Ba2ScO4 (I4/mmm)

The starting structure is a calculated one from the Open Quantum Materials Database.

We optimised the atoms and lattice with plane-wave r2SCAN in VASP, keeping the symmetry. For comparison we relaxed it with PBEsol (Quantum ESPRESSO) and the machine-learned potential SevenNet-l3i5.

Computing times, on virtual CPUs of a shared Intel Xeon server
Method | k-points | One run
r2SCAN (VASP) | 10×10×10 | not given
PBEsol (Quantum ESPRESSO) | 10×10×10 | 2 min on 4 CPUs
r2SCAN+rVV10 (VASP) | 10×10×10 | not given
TM (VASP) | 10×10×10 | not given
SevenNet-l3i5 | n/a | under 1 s on 1 CPU
One run is the wall time to compute the 7-atom cell from scratch, at fixed geometry with those k-points, plus any analysis of its bands, orbitals and charges, which differs between methods.

The density of states is a broadened average over interpolated bands, and can be 20% or more from the value at the Fermi level itself.

The crystal is tetragonal (I4/mmm). Its primitive cell in POSCAR format:
Ba2ScO4
1.0
-4.1689 0 0
0 4.1689 0
2.0845 -2.0845 -6.6726
O Sc Ba
4 1 2
Direct
0 0.5 0
0.5 0 0
0.84 0.84 0.68
0.16 0.16 0.32
0 0 0
0.643 0.643 0.286
0.357 0.357 0.714

Property | Method and value
Formation energy (eV/atom) | r2SCAN gives −3.038, PBEsol gives −2.841, SevenNet-l3i5 gives −2.755
Volume per atom (Å³) | r2SCAN gives 16.57, PBEsol gives 16.20, SevenNet-l3i5 gives 17.22
Bulk modulus (GPa) | SevenNet-l3i5 gives 86
Density of states at E_F (states/eV per atom) | r2SCAN gives 1.15, PBEsol gives 1.14

It has no band gap in r2SCAN, and the states at the Fermi level are mainly O p. The hybrid HSE06 in the program VASP has no result, as it failed a test of convergence.

At 0 K, SevenNet-l3i5 finds no imaginary vibration in a supercell of 28 atoms.